Orthorhombic In4Ga2Al2SbAs7 from first principles

This crystal was derived from In2GaAlSb4 (Pmm2; itself made from InSb by substitution) by replacing 87.5% of the Sb by As in an ordered pattern.

PBEsol: plane-wave DFT (VASP), gave the structure
HSE06: hybrid DFT (VASP), at the PBEsol geometry
MACE-MPA-0: machine-learned potential, relaxed for itself

Computing times, on virtual CPUs of a shared server
Method | k-points | One run
PBEsol (VASP) | 4×4×3 | 4.5 min on 2 CPUs
HSE06 (VASP) | 2×2×2 | 8.3 min on 6 CPUs
MACE-MPA-0 | n/a | under 1 s on 1 CPU
One run is the wall time to compute the 16-atom cell from scratch, at fixed geometry with those k-points, plus any analysis of its bands, orbitals and charges, which differs between methods.

The crystal is orthorhombic (Amm2). Its primitive cell in POSCAR format:
In4Ga2Al2SbAs7
1.0
-4.1952 0 -5.937
4.1952 0 -5.937
0 -8.3793 0
Al Ga In Sb As
2 2 4 1 7
Direct
0.0029 0.001 0.5
0.501 0.5029 0.5
0.984 0.0044 0
0.5044 0.484 0
0.505 0.005 0.2625
0.9995 0.4995 0.2504
0.505 0.005 0.7375
0.9995 0.4995 0.7496
0.3661 0.8661 0
0.8647 0.3647 0
0.8856 0.8842 0.2532
0.3842 0.3856 0.2532
0.3639 0.8639 0.5
0.8646 0.3646 0.5
0.8856 0.8842 0.7468
0.3842 0.3856 0.7468

Al has 4 As at 2.48 to 2.49 Å; Ga has 3 As at 2.47 to 2.49 and 1 Sb at 2.62 Å.

Property | PBEsol | HSE06 | MACE-MPA-0
Band gap (eV) | 0.07 | 0.92 | n/a
Formation energy (eV/atom) | −0.239 | n/a | −0.283
Volume per atom (Å³) | 26.09 | n/a | 27.23
Bulk modulus (GPa) | n/a | n/a | 56

The PBEsol gap is so narrow that the bands may be crossed or inverted.

At 0 K, MACE-MPA-0 finds no imaginary vibration at the zone centre. Its PBEsol energy of mixing from In2GaAlSb4 and In2GaAlAs4 in the Pmm2 structure is +6 meV/atom.